Relaxed structures: Ti2MoGe2Si4

Biaxial strain was applied to Ti2MoGe2Si4 in the (100) plane. Positive strain is tensile. Indices refer to the conventional cell of the ordered crystal (C222). The atoms and the rest of the lattice relaxed, so that the only stress is the imposed one.

Ti2MoGe2Si4 (C222), relaxed in PBEsol (VASP):
{"group": "C222", "cell": {"a": 4.734, "b": 8.222, "c": 6.532}, "sites": [["Ge", "4g", 0, 0.1672, 0], ["Mo", "2b", 0, 0.5, 0], ["Si", "8l", 0.2416, 0.0781, 0.6644], ["Ti", "4k", 0.25, 0.25, 0.3377]]}

Ti2MoGe2Si4 (C222), -1.5% biaxial strain in the (100) plane, relaxed in r2SCAN (VASP):
{"group": "C222", "cell": {"a": 4.782, "b": 8.148, "c": 6.45}, "sites": [["Ge", "4g", 0, 0.1672, 0], ["Mo", "2b", 0, 0.5, 0], ["Si", "8l", 0.2396, 0.0776, 0.6646], ["Ti", "4k", 0.25, 0.25, 0.337]]}

Ti2MoGe2Si4 (C222), -1.5% biaxial strain in the (100) plane, relaxed in PBEsol (VASP):
{"group": "C222", "cell": {"a": 4.76, "b": 8.099, "c": 6.434}, "sites": [["Ge", "4g", 0, 0.1674, 0], ["Mo", "2b", 0, 0.5, 0], ["Si", "8l", 0.2412, 0.0786, 0.6644], ["Ti", "4k", 0.25, 0.25, 0.3366]]}

Ti2MoGe2Si4 (C222), -0.75% biaxial strain in the (100) plane, relaxed in r2SCAN (VASP):
{"group": "C222", "cell": {"a": 4.77, "b": 8.21, "c": 6.499}, "sites": [["Ge", "4g", 0, 0.1671, 0], ["Mo", "2b", 0, 0.5, 0], ["Si", "8l", 0.2399, 0.0773, 0.6645], ["Ti", "4k", 0.25, 0.25, 0.3376]]}

Ti2MoGe2Si4 (C222), -0.75% biaxial strain in the (100) plane, relaxed in PBEsol (VASP):
{"group": "C222", "cell": {"a": 4.747, "b": 8.16, "c": 6.483}, "sites": [["Ge", "4g", 0, 0.1673, 0], ["Mo", "2b", 0, 0.5, 0], ["Si", "8l", 0.2414, 0.0784, 0.6644], ["Ti", "4k", 0.25, 0.25, 0.3371]]}

Ti2MoGe2Si4 (C222), +0.75% biaxial strain in the (100) plane, relaxed in r2SCAN (VASP):
{"group": "C222", "cell": {"a": 4.744, "b": 8.334, "c": 6.597}, "sites": [["Ge", "4g", 0, 0.1668, 0], ["Mo", "2b", 0, 0.5, 0], ["Si", "8l", 0.2405, 0.0766, 0.6645], ["Ti", "4k", 0.25, 0.25, 0.3388]]}

Ti2MoGe2Si4 (C222), +0.75% biaxial strain in the (100) plane, relaxed in PBEsol (VASP):
{"group": "C222", "cell": {"a": 4.721, "b": 8.283, "c": 6.581}, "sites": [["Ge", "4g", 0, 0.1671, 0], ["Mo", "2b", 0, 0.5, 0], ["Si", "8l", 0.2419, 0.0778, 0.6644], ["Ti", "4k", 0.25, 0.25, 0.3383]]}

Ti2MoGe2Si4 (C222), +1.5% biaxial strain in the (100) plane, relaxed in r2SCAN (VASP):
{"group": "C222", "cell": {"a": 4.731, "b": 8.396, "c": 6.646}, "sites": [["Ge", "4g", 0, 0.1666, 0], ["Mo", "2b", 0, 0.5, 0], ["Si", "8l", 0.2407, 0.0762, 0.6646], ["Ti", "4k", 0.25, 0.25, 0.3395]]}

Ti2MoGe2Si4 (C222), +1.5% biaxial strain in the (100) plane, relaxed in PBEsol (VASP):
{"group": "C222", "cell": {"a": 4.708, "b": 8.345, "c": 6.63}, "sites": [["Ge", "4g", 0, 0.1669, 0], ["Mo", "2b", 0, 0.5, 0], ["Si", "8l", 0.2421, 0.0775, 0.6644], ["Ti", "4k", 0.25, 0.25, 0.3389]]}

Ti2MoGe2Si4 (C222), +1.5% biaxial strain in the (100) plane, other dimensions held, relaxed in r2SCAN (VASP):
{"group": "C222", "cell": {"a": 4.757, "b": 8.396, "c": 6.646}, "sites": [["Ge", "4g", 0, 0.1668, 0], ["Mo", "2b", 0, 0.5, 0], ["Si", "8l", 0.2405, 0.0763, 0.6647], ["Ti", "4k", 0.25, 0.25, 0.3393]]}

Ti2MoGe2Si4 (C222), +1.5% biaxial strain in the (100) plane, other dimensions held, relaxed in PBEsol (VASP):
{"group": "C222", "cell": {"a": 4.734, "b": 8.345, "c": 6.63}, "sites": [["Ge", "4g", 0, 0.167, 0], ["Mo", "2b", 0, 0.5, 0], ["Si", "8l", 0.2419, 0.0776, 0.6645], ["Ti", "4k", 0.25, 0.25, 0.3387]]}
